Relaxed structures: GeSb2Te4

Biaxial strain was applied to GeSb2Te4 in the (0001) plane. Positive strain is tensile. Indices refer to the conventional cell of the ordered crystal (R-3m). The atoms and the rest of the lattice relaxed, so that the only stress is the imposed one.

GeSb2Te4 (R-3m), -2.4% biaxial strain in the (0001) plane, relaxed in PBEsol:
{"group": "R-3m", "cell": {"a": 4.143, "c": 40.066}, "sites": [["Ge", "3a", 0, 0, 0], ["Sb", "6c", 0, 0, 0.1413], ["Te", "6c", 0, 0, 0.2922], ["Te", "6c", 0, 0, 0.4291]]}

GeSb2Te4 (R-3m), -1.2% biaxial strain in the (0001) plane, relaxed in PBEsol:
{"group": "R-3m", "cell": {"a": 4.194, "c": 39.364}, "sites": [["Ge", "3a", 0, 0, 0], ["Sb", "6c", 0, 0, 0.1415], ["Te", "6c", 0, 0, 0.292], ["Te", "6c", 0, 0, 0.4294]]}

GeSb2Te4 (R-3m), +1.2% biaxial strain in the (0001) plane, relaxed in PBEsol:
{"group": "R-3m", "cell": {"a": 4.296, "c": 38.263}, "sites": [["Ge", "3a", 0, 0, 0], ["Sb", "6c", 0, 0, 0.1416], ["Te", "6c", 0, 0, 0.2919], ["Te", "6c", 0, 0, 0.4296]]}

GeSb2Te4 (R-3m), +2.4% biaxial strain in the (0001) plane, relaxed in PBEsol:
{"group": "R-3m", "cell": {"a": 4.347, "c": 37.512}, "sites": [["Ge", "3a", 0, 0, 0], ["Sb", "6c", 0, 0, 0.1419], ["Te", "6c", 0, 0, 0.292], ["Te", "6c", 0, 0, 0.4296]]}

GeSb2Te4 (R-3m), +2.4% biaxial strain in the (0001) plane, other dimensions held, relaxed in PBEsol:
{"group": "R-3m", "cell": {"a": 4.347, "c": 38.822}, "sites": [["Ge", "3a", 0, 0, 0], ["Sb", "6c", 0, 0, 0.141], ["Te", "6c", 0, 0, 0.2918], ["Te", "6c", 0, 0, 0.43]]}
